Relaxed structures: HfZrTi2Se8

In HfZrTi2Se8, every Se atom was replaced by S or Te. Each began in the structure of HfZrTi2Se8, and the atoms and the lattice relaxed within its symmetry.

HfZrTi2Se8 (P2/m), relaxed in r2SCAN+D3(BJ) (VASP):
{"group": "P2/m", "cell": {"a": 6.343, "b": 3.665, "c": 12.176, "beta": 90.01}, "sites": [["Hf", "1c", 0, 0, 0.5], ["Se", "2m", 0.3305, 0, 0.3678], ["Se", "2m", 0.3333, 0, 0.8793], ["Se", "2n", 0.1638, 0.5, 0.6314], ["Se", "2n", 0.1667, 0.5, 0.1206], ["Ti", "1a", 0, 0, 0], ["Ti", "1e", 0.5, 0.5, 0], ["Zr", "1h", 0.5, 0.5, 0.5]]}

HfZrTi2Se8 (P2/m), relaxed in optB88-vdW (CP2K):
{"group": "P2/m", "cell": {"a": 6.383, "b": 3.689, "c": 12.379, "beta": 90.0}, "sites": [["Hf", "1c", 0, 0, 0.5], ["Se", "2m", 0.3306, 0, 0.3678], ["Se", "2m", 0.3333, 0, 0.879], ["Se", "2n", 0.1638, 0.5, 0.6313], ["Se", "2n", 0.1667, 0.5, 0.1209], ["Ti", "1a", 0, 0, 0], ["Ti", "1e", 0.5, 0.5, 0], ["Zr", "1h", 0.5, 0.5, 0.5]]}

HfZrTi2S8 (P2/m), relaxed in r2SCAN+D3(BJ) (VASP):
{"group": "P2/m", "cell": {"a": 6.122, "b": 3.535, "c": 11.517, "beta": 90.01}, "sites": [["Hf", "1c", 0, 0, 0.5], ["S", "2m", 0.3302, 0, 0.3706], ["S", "2m", 0.3333, 0, 0.8826], ["S", "2n", 0.1636, 0.5, 0.6287], ["S", "2n", 0.1667, 0.5, 0.1173], ["Ti", "1a", 0, 0, 0], ["Ti", "1e", 0.5, 0.5, 0], ["Zr", "1h", 0.5, 0.5, 0.5]]}

HfZrTi2S8 (P2/m), relaxed in optB88-vdW (CP2K):
{"group": "P2/m", "cell": {"a": 6.142, "b": 3.548, "c": 11.539, "beta": 90.01}, "sites": [["Hf", "1c", 0, 0, 0.5], ["S", "2m", 0.3301, 0, 0.369], ["S", "2m", 0.3333, 0, 0.8813], ["S", "2n", 0.1635, 0.5, 0.63], ["S", "2n", 0.1667, 0.5, 0.1187], ["Ti", "1a", 0, 0, 0], ["Ti", "1e", 0.5, 0.5, 0], ["Zr", "1h", 0.5, 0.5, 0.5]]}

HfZrTi2Te8 (P2/m), relaxed in PBE+D3(BJ) (VASP):
{"group": "P2/m", "cell": {"a": 6.565, "b": 3.798, "c": 12.852, "beta": 90.07}, "sites": [["Hf", "1c", 0, 0, 0.5], ["Te", "2m", 0.3311, 0, 0.356], ["Te", "2m", 0.3332, 0, 0.8688], ["Te", "2n", 0.1651, 0.5, 0.6431], ["Te", "2n", 0.1669, 0.5, 0.131], ["Ti", "1a", 0, 0, 0], ["Ti", "1e", 0.5, 0.5, 0], ["Zr", "1h", 0.5, 0.5, 0.5]]}

HfZrTi2Te8 (P2/m), relaxed in optB88-vdW (CP2K):
{"group": "P2/m", "cell": {"a": 6.786, "b": 3.928, "c": 13.503, "beta": 90.0}, "sites": [["Hf", "1c", 0, 0, 0.5], ["Te", "2m", 0.3309, 0, 0.3651], ["Te", "2m", 0.3334, 0, 0.8768], ["Te", "2n", 0.1641, 0.5, 0.6339], ["Te", "2n", 0.1666, 0.5, 0.1231], ["Ti", "1a", 0, 0, 0], ["Ti", "1e", 0.5, 0.5, 0], ["Zr", "1h", 0.5, 0.5, 0.5]]}

HfZrTi2S8 (P2/m), held on the lattice of HfZrTi2Se8, relaxed in r2SCAN+D3(BJ) (VASP):
{"group": "P2/m", "cell": {"a": 6.341, "b": 3.664, "c": 12.179, "beta": 90.01}, "sites": [["Hf", "1c", 0, 0, 0.5], ["S", "2m", 0.3301, 0, 0.3818], ["S", "2m", 0.3333, 0, 0.8928], ["S", "2n", 0.1634, 0.5, 0.6176], ["S", "2n", 0.1667, 0.5, 0.1072], ["Ti", "1a", 0, 0, 0], ["Ti", "1e", 0.5, 0.5, 0], ["Zr", "1h", 0.5, 0.5, 0.5]]}

HfZrTi2S8 (P2/m), held on the lattice of HfZrTi2Se8, relaxed in PBE+D3(BJ) (VASP):
{"group": "P2/m", "cell": {"a": 6.245, "b": 3.611, "c": 11.873, "beta": 90.04}, "sites": [["Hf", "1c", 0, 0, 0.5], ["S", "2m", 0.331, 0, 0.6241], ["S", "2m", 0.3335, 0, 0.1123], ["S", "2n", 0.1638, 0.5, 0.3764], ["S", "2n", 0.1665, 0.5, 0.8877], ["Ti", "1a", 0, 0, 0], ["Ti", "1e", 0.5, 0.5, 0], ["Zr", "1h", 0.5, 0.5, 0.5]]}

HfZrTi2S8 (P2/m), held on the lattice of HfZrTi2Se8, relaxed in optB88-vdW (CP2K):
{"group": "P2/m", "cell": {"a": 6.383, "b": 3.689, "c": 12.379, "beta": 90.0}, "sites": [["Hf", "1c", 0, 0, 0.5], ["S", "2m", 0.33, 0, 0.3824], ["S", "2m", 0.3333, 0, 0.8934], ["S", "2n", 0.1633, 0.5, 0.6169], ["S", "2n", 0.1666, 0.5, 0.1066], ["Ti", "1a", 0, 0, 0], ["Ti", "1e", 0.5, 0.5, 0], ["Zr", "1h", 0.5, 0.5, 0.5]]}
